Computed properties of Pd3Ni5Si8 (Cm)

The starting structure is that of NiSi (Pnma), with 3/8 of the Ni replaced by Pd in one ordered arrangement.

Structure relaxed by PBE in the program VASP. Relaxed separately: the machine-learned potential PET-OMat-S.

Computing times, on virtual CPUs of a shared server
Method | k-points | One run
PBE (VASP) | 6×6×5 | 3.6 min on 6 CPUs
r2SCAN+rVV10 (VASP) | 6×6×5 | 8 min on 16 CPUs
PET-OMat-S | n/a | under 1 s on 1 CPU
One run is the wall time to compute the 16-atom cell from scratch, at fixed geometry with those k-points, plus any analysis of its bands, orbitals and charges, which differs between methods.

The density of states is a broadened average over interpolated bands, and can be 20% or more from the value at the Fermi level itself. The properties listed below are for a state with no moment on Ni.

data_Pd3Ni5Si8
_symmetry_space_group_name_H-M 'Cm'
_symmetry_Int_Tables_number 8
_cell_length_a 10.739
_cell_length_b 6.799
_cell_length_c 7.927
_cell_angle_alpha 90
_cell_angle_beta 132.46
_cell_angle_gamma 90
loop_
_atom_site_label
_atom_site_fract_x
_atom_site_fract_y
_atom_site_fract_z
Si1 0.4211 0.245 0.4143
Si2 0.8089 0 0.5625
Si3 0.0051 0.2606 0.0827
Si4 0.747 0 0.9146
Si5 0.3246 0 0.5778
Si6 0.259 0 0.9311
Ni1 0.5238 0 0.3116
Ni2 0.2224 0.2509 0.6895
Ni3 0.7197 0 0.1938
Ni4 0.2214 0 0.1963
Pd1 0.0355 0.2433 0.8134
Pd2 0.0273 0 0.3121

Formation energy (eV/atom): PBE gives −0.479, PET-OMat-S gives −0.456
Volume per atom (Å³): PBE gives 13.34, PET-OMat-S gives 13.25
Bulk modulus (GPa): PET-OMat-S gives 154
Density of states within 0.4 eV of E_F (states/eV per atom): PBE gives 0.30

It has no band gap in PBE.

At 0 K, PET-OMat-S finds no imaginary vibration in a supercell of 64 atoms.